Relaxed structures: CaRhIrSn2

The amount of In in CaRhIrSn2 was varied, by putting it in place of one Sn atom (5-fold site) in cells of 20 and 10 atoms. In each cell the atoms and the lattice relaxed.

CaRhIrSn2 (P4/nmm), relaxed in LAK (VASP):
{"group": "P4/nmm", "origin": 2, "cell": {"a": 4.508, "c": 10.926}, "sites": [["Ca", "2c", 0.25, 0.25, 0.7548], ["Ir", "2c", 0.25, 0.25, 0.3661], ["Rh", "2a", 0.25, 0.75, 0], ["Sn", "2b", 0.25, 0.75, 0.5], ["Sn", "2c", 0.25, 0.25, 0.1265]]}

In substituting for Sn (5-fold site) in CaRhIrSn2 (P4/nmm), 12.5% In, relaxed in r2SCAN (VASP):
{"group": "I4mm", "cell": {"a": 6.34, "c": 21.494}, "sites": [["Ca", "2a", 0, 0, 0.3698], ["Ca", "2a", 0, 0, 0.8702], ["Ca", "4b", 0, 0.5, 0.1293], ["In", "2a", 0, 0, 0.1873], ["Ir", "2a", 0, 0, 0.065], ["Ir", "2a", 0, 0, 0.567], ["Ir", "4b", 0, 0.5, 0.4332], ["Rh", "8c", 0.2471, 0.2471, 0.7511], ["Sn", "2a", 0, 0, 0.6876], ["Sn", "4b", 0, 0.5, 0.3125], ["Sn", "8c", 0.2492, 0.2492, 0.4998]]}

In substituting for Sn (5-fold site) in CaRhIrSn2 (P4/nmm), 12.5% In, relaxed in PBEsol (GPAW):
{"group": "I4mm", "cell": {"a": 6.284, "c": 21.462}, "sites": [["Ca", "2a", 0, 0, 0.3696], ["Ca", "2a", 0, 0, 0.8701], ["Ca", "4b", 0, 0.5, 0.1295], ["In", "2a", 0, 0, 0.1865], ["Ir", "2a", 0, 0, 0.065], ["Ir", "2a", 0, 0, 0.5671], ["Ir", "4b", 0, 0.5, 0.4331], ["Rh", "8c", 0.2477, 0.2477, 0.751], ["Sn", "2a", 0, 0, 0.6872], ["Sn", "4b", 0, 0.5, 0.313], ["Sn", "8c", 0.2491, 0.2491, 0.4998]]}

In substituting for Sn (5-fold site) in CaRhIrSn2 (P4/nmm), 25% In, relaxed in r2SCAN (VASP):
10
Lattice="4.5289 0 0 0 4.5289 0 0 0 10.5845" pbc="T T T"
Rh 0 0 0.043
Rh 2.264 2.264 0.043
Sn 0 2.264 1.308
Ca 2.264 0 2.48
Ir 0 2.264 3.896
Sn 0 0 5.282
Sn 2.264 2.264 5.282
Ir 2.264 0 6.649
Ca 0 2.264 8.088
In 2.264 0 9.267

In substituting for Sn (5-fold site) in CaRhIrSn2 (P4/nmm), 25% In, relaxed in PBEsol (GPAW):
10
Lattice="4.4895 0 0 0 4.4895 0 0 0 10.5647" pbc="T T T"
Rh 0 0 0.04
Rh 2.245 2.245 0.04
Sn 0 2.245 1.317
Ca 2.245 0 2.473
Ir 0 2.245 3.887
Sn 0 0 5.272
Sn 2.245 2.245 5.272
Ir 2.245 0 6.641
Ca 0 2.245 8.081
In 2.245 0 9.238

In substituting for Sn (5-fold site) in CaRhIrSn2 (P4/nmm), 25% In, relaxed in LAK (VASP):
10
Lattice="4.5847 0 0 0 4.5847 0 0 0 10.6998" pbc="T T T"
Rh 0 0 0.062
Rh 2.292 2.292 0.062
Sn 0 2.292 1.338
Ca 2.292 0 2.492
Ir 0 2.292 3.948
Sn 0 0 5.333
Sn 2.292 2.292 5.333
Ir 2.292 0 6.701
Ca 0 2.292 8.169
In 2.292 0 9.359
